Relaxed structures: Zr4TiN5

Films of Zr4TiN5 with (110) faces were cut to different thicknesses. Each has the bulk's composition, and bare surfaces. Indices refer to the conventional cell of the ordered crystal (I4/m). On the cubic axes of the simpler crystal in which Ti and Zr aren't told apart, (110) is of the type {210}. The in-plane lattice was held at the bulk's, and all atoms relaxed.

The (110) surface of Zr4TiN5 (I4/m), 5.0 Å film, relaxed in r2SCAN:
10
Lattice="4.5372 0 0 -2.2686 5.0583 0 0 0 17.0108" pbc="T T F"
N 0 3.988 6.578
Zr 2.269 4.063 6.636
Zr 0 2.053 7.485
N 2.269 2.141 7.576
N 0 0 8.505
Ti 2.269 0 8.505
N 0 2.917 9.434
Zr 2.269 3.005 9.525
Zr 0 0.996 10.375
N 2.269 1.07 10.433

The (110) surface of Zr4TiN5 (I4/m), 5.0 Å film, relaxed in PBEsol:
10
Lattice="4.5041 0 0 -2.252 5.0207 0 0 0 17.0108" pbc="T T F"
N 0 3.964 6.575
Zr 2.252 4.011 6.652
Zr 0 2.043 7.519
N 2.252 2.085 7.544
N 0 0 8.505
Ti 2.252 0 8.505
N 0 2.936 9.467
Zr 2.252 2.978 9.492
Zr 0 1.01 10.359
N 2.252 1.056 10.436

The (110) surface of Zr4TiN5 (I4/m), 10.0 Å film, relaxed in r2SCAN:
20
Lattice="4.5372 0 0 -2.2686 5.0583 0 0 0 22.0316" pbc="T T F"
N 0 4.045 6.541
Zr 2.269 4.008 6.626
N 2.269 2.095 7.462
Zr 0 2.132 7.562
Ti 2.269 0.182 8.324
N 0 0.009 8.463
N 0 3.088 9.484
Zr 2.269 3.056 9.53
N 2.269 0.989 10.423
Zr 0 0.957 10.482
Zr 0 4.102 11.55
N 2.269 4.07 11.609
N 0 1.971 12.547
Zr 2.269 2.002 12.502
N 0 5.05 13.569
Ti 2.269 4.876 13.708
Zr 0 2.926 14.469
N 2.269 2.963 14.57
Zr 2.269 1.051 15.406
N 0 1.013 15.491

The (110) surface of Zr4TiN5 (I4/m), 10.0 Å film, relaxed in PBEsol:
20
Lattice="4.5041 0 0 -2.252 5.0207 0 0 0 22.0316" pbc="T T F"
N 0 4.022 6.563
Zr 2.252 3.97 6.66
N 2.252 2.062 7.477
Zr 0 2.117 7.592
Ti 2.252 0.169 8.364
N 0 0.009 8.479
Zr 2.252 3.032 9.542
N 0 3.077 9.492
N 2.252 0.979 10.427
Zr 0 0.954 10.491
Zr 0 4.066 11.541
N 2.252 4.042 11.605
N 0 1.944 12.54
Zr 2.252 1.989 12.49
N 0 5.012 13.552
Ti 2.252 4.851 13.668
Zr 0 2.903 14.439
N 2.252 2.959 14.555
Zr 2.252 1.051 15.372
N 0 0.998 15.469

The (110) surface of Zr4TiN5 (I4/m), 15.1 Å film, relaxed in r2SCAN:
30
Lattice="4.5372 0 0 -2.2686 5.0583 0 0 0 27.0524" pbc="T T F"
N 0 4.032 6.522
Zr 2.269 4.001 6.609
N 2.269 2.088 7.437
Zr 0 2.12 7.549
Ti 2.269 0.181 8.307
N 0 0.003 8.439
N 0 3.071 9.463
Zr 2.269 3.061 9.51
N 2.269 0.986 10.432
Zr 0 0.953 10.461
Zr 0 4.064 11.521
N 2.269 4.076 11.574
N 0 1.966 12.521
Zr 2.269 2.035 12.521
Ti 0 0 13.526
N 2.269 0 13.526
Zr 0 3.024 14.531
N 2.269 3.092 14.531
N 0 0.982 15.478
Zr 2.269 0.994 15.532
N 0 4.073 16.62
Zr 2.269 4.105 16.591
Zr 0 1.998 17.543
N 2.269 1.987 17.59
N 2.269 5.056 18.613
Ti 0 4.878 18.746
Zr 2.269 2.939 19.504
N 0 2.97 19.616
Zr 0 1.057 20.444
N 2.269 1.026 20.53

The (110) surface of Zr4TiN5 (I4/m), 15.1 Å film, relaxed in PBEsol:
30
Lattice="4.5041 0 0 -2.252 5.0207 0 0 0 27.0524" pbc="T T F"
N 0 4.008 6.565
Zr 2.252 3.964 6.662
N 2.252 2.054 7.475
Zr 0 2.103 7.597
Ti 2.252 0.164 8.371
N 0 0.003 8.476
Zr 2.252 3.036 9.541
N 0 3.061 9.488
Zr 0 0.954 10.491
N 2.252 0.978 10.454
Zr 0 4.033 11.535
N 2.252 4.049 11.591
N 0 1.95 12.533
Zr 2.252 2.017 12.526
Ti 0 0 13.526
N 2.252 0 13.526
Zr 0 3.004 14.527
N 2.252 3.07 14.519
N 0 0.972 15.462
Zr 2.252 0.988 15.518
N 0 4.042 16.599
Zr 2.252 4.066 16.562
Zr 0 1.985 17.511
N 2.252 1.96 17.564
N 2.252 5.018 18.576
Ti 0 4.856 18.681
Zr 2.252 2.918 19.455
N 0 2.966 19.578
Zr 0 1.057 20.39
N 2.252 1.012 20.487

The (110) surface of Zr4TiN5 (I4/m), 20.1 Å film, relaxed in r2SCAN:
40
Lattice="4.5372 0 0 -2.2686 5.0583 0 0 0 32.0732" pbc="T T F"
N 0 4.048 6.498
Zr 2.269 4.014 6.586
N 2.269 2.1 7.415
Zr 0 2.136 7.527
Ti 2.269 0.196 8.285
N 0 0.013 8.41
N 0 3.087 9.435
Zr 2.269 3.067 9.494
Zr 0 0.962 10.436
N 2.269 0.996 10.42
Zr 0 4.073 11.486
N 2.269 4.077 11.558
N 0 1.981 12.499
Zr 2.269 2.036 12.509
N 2.269 0.004 13.497
Ti -2.269 5.057 13.51
Zr 0 3.04 14.512
N 2.269 3.074 14.503
N 0 0.984 15.483
Zr 2.269 0.995 15.52
N 0 4.075 16.59
Zr 2.269 4.064 16.553
Zr 0 2.019 17.561
N 2.269 1.984 17.57
Ti 2.269 0.001 18.563
N 2.269 5.054 18.576
Zr 2.269 3.022 19.564
N 0 3.077 19.574
N 2.269 0.981 20.515
Zr 0 0.986 20.588
Zr 0 4.097 21.637
N 2.269 4.063 21.653
N 0 1.971 22.638
Zr 2.269 1.991 22.579
N 0 5.046 23.663
Ti 2.269 4.862 23.788
Zr 0 2.923 24.547
N 2.269 2.958 24.658
Zr 2.269 1.044 25.487
N 0 1.01 25.576

The (110) surface of Zr4TiN5 (I4/m), 20.1 Å film, relaxed in PBEsol:
40
Lattice="4.5041 0 0 -2.252 5.0207 0 0 0 32.0732" pbc="T T F"
N 0 4.024 6.559
Zr 2.252 3.977 6.658
N 2.252 2.066 7.472
Zr 0 2.118 7.593
Ti 2.252 0.177 8.372
N 0 0.013 8.467
Zr 2.252 3.042 9.544
N 0 3.075 9.48
Zr 0 0.965 10.485
N 2.252 0.988 10.458
Zr 0 4.041 11.519
N 2.252 4.051 11.592
N 0 1.963 12.53
Zr 2.252 2.017 12.53
Ti 0 0 13.532
N 2.252 0.004 13.516
Zr 0 3.019 14.526
N 2.252 3.056 14.511
N 0 0.975 15.486
Zr 2.252 0.991 15.522
N 0 4.046 16.587
Zr 2.252 4.03 16.551
Zr 0 2.002 17.548
N 2.252 1.965 17.562
Ti 2.252 0 18.541
N 2.252 5.017 18.557
Zr 2.252 3.003 19.543
N 0 3.058 19.543
N 2.252 0.969 20.481
Zr 0 0.98 20.554
N 2.252 4.032 21.615
Zr 0 4.056 21.588
Zr 2.252 1.979 22.529
N 0 1.946 22.594
N 0 5.008 23.606
Ti 2.252 4.844 23.701
Zr 0 2.902 24.481
N 2.252 2.954 24.601
Zr 2.252 1.044 25.415
N 0 0.997 25.514
